Relaxed structures: BeZn4S3Te2

In BeZn4S3Te2, every Zn atom was replaced by Mg or Hg. Each began in the structure of BeZn4S3Te2, and the atoms and the lattice relaxed within its symmetry.

BeZn4S3Te2 (R3m), relaxed in r2SCAN+D3(BJ):
{"group": "R3m", "cell": {"a": 3.935, "c": 48.442}, "sites": [["Be", "3a", 0, 0, 0.6078], ["S", "3a", 0, 0, 0.3486], ["S", "3a", 0, 0, 0.7444], ["S", "3a", 0, 0, 0.9525], ["Te", "3a", 0, 0, 0.1483], ["Te", "3a", 0, 0, 0.5579], ["Zn", "3a", 0, 0, 0.0006], ["Zn", "3a", 0, 0, 0.2015], ["Zn", "3a", 0, 0, 0.3966], ["Zn", "3a", 0, 0, 0.7918]]}

BeMg4S3Te2 (R3m), unstable to distortion according to a learned potential, relaxed in PBEsol:
{"group": "R3m", "cell": {"a": 4.069, "c": 51.446}, "sites": [["Be", "3a", 0, 0, 0.3921], ["Mg", "3a", 0, 0, 0.0009], ["Mg", "3a", 0, 0, 0.209], ["Mg", "3a", 0, 0, 0.6049], ["Mg", "3a", 0, 0, 0.797], ["S", "3a", 0, 0, 0.0484], ["S", "3a", 0, 0, 0.2562], ["S", "3a", 0, 0, 0.6522], ["Te", "3a", 0, 0, 0.4388], ["Te", "3a", 0, 0, 0.8504]]}

BeMg4S3Te2 (R3m), unstable to distortion according to a learned potential, relaxed in r2SCAN+D3(BJ):
{"group": "R3m", "cell": {"a": 4.072, "c": 51.237}, "sites": [["Be", "3a", 0, 0, 0.6077], ["Mg", "3a", 0, 0, 0.2028], ["Mg", "3a", 0, 0, 0.3953], ["Mg", "3a", 0, 0, 0.7911], ["Mg", "3a", 0, 0, 0.9993], ["S", "3a", 0, 0, 0.348], ["S", "3a", 0, 0, 0.7438], ["S", "3a", 0, 0, 0.9518], ["Te", "3a", 0, 0, 0.1494], ["Te", "3a", 0, 0, 0.5608]]}

BeHg4S3Te2 (R3m), unstable to distortion according to a learned potential, relaxed in r2SCAN:
{"group": "R3m", "cell": {"a": 4.22, "c": 53.074}, "sites": [["Be", "3a", 0, 0, 0.6065], ["Hg", "3a", 0, 0, 0.2029], ["Hg", "3a", 0, 0, 0.3956], ["Hg", "3a", 0, 0, 0.7925], ["Hg", "3a", 0, 0, 0.9977], ["S", "3a", 0, 0, 0.3477], ["S", "3a", 0, 0, 0.7455], ["S", "3a", 0, 0, 0.9493], ["Te", "3a", 0, 0, 0.1512], ["Te", "3a", 0, 0, 0.5611]]}

BeHg4S3Te2 (R3m), unstable to distortion according to a learned potential, relaxed in PBEsol:
{"group": "R3m", "cell": {"a": 4.181, "c": 52.562}, "sites": [["Be", "3a", 0, 0, 0.6069], ["Hg", "3a", 0, 0, 0.203], ["Hg", "3a", 0, 0, 0.3956], ["Hg", "3a", 0, 0, 0.7924], ["Hg", "3a", 0, 0, 0.9976], ["S", "3a", 0, 0, 0.3476], ["S", "3a", 0, 0, 0.7454], ["S", "3a", 0, 0, 0.9491], ["Te", "3a", 0, 0, 0.1512], ["Te", "3a", 0, 0, 0.5613]]}

BeHg4S3Te2 (R3m), unstable to distortion according to a learned potential, relaxed in r2SCAN+D3(BJ):
{"group": "R3m", "cell": {"a": 4.188, "c": 52.909}, "sites": [["Be", "3a", 0, 0, 0.3933], ["Hg", "3a", 0, 0, 0.0024], ["Hg", "3a", 0, 0, 0.2076], ["Hg", "3a", 0, 0, 0.6045], ["Hg", "3a", 0, 0, 0.7972], ["S", "3a", 0, 0, 0.0507], ["S", "3a", 0, 0, 0.2545], ["S", "3a", 0, 0, 0.6523], ["Te", "3a", 0, 0, 0.4386], ["Te", "3a", 0, 0, 0.8487]]}
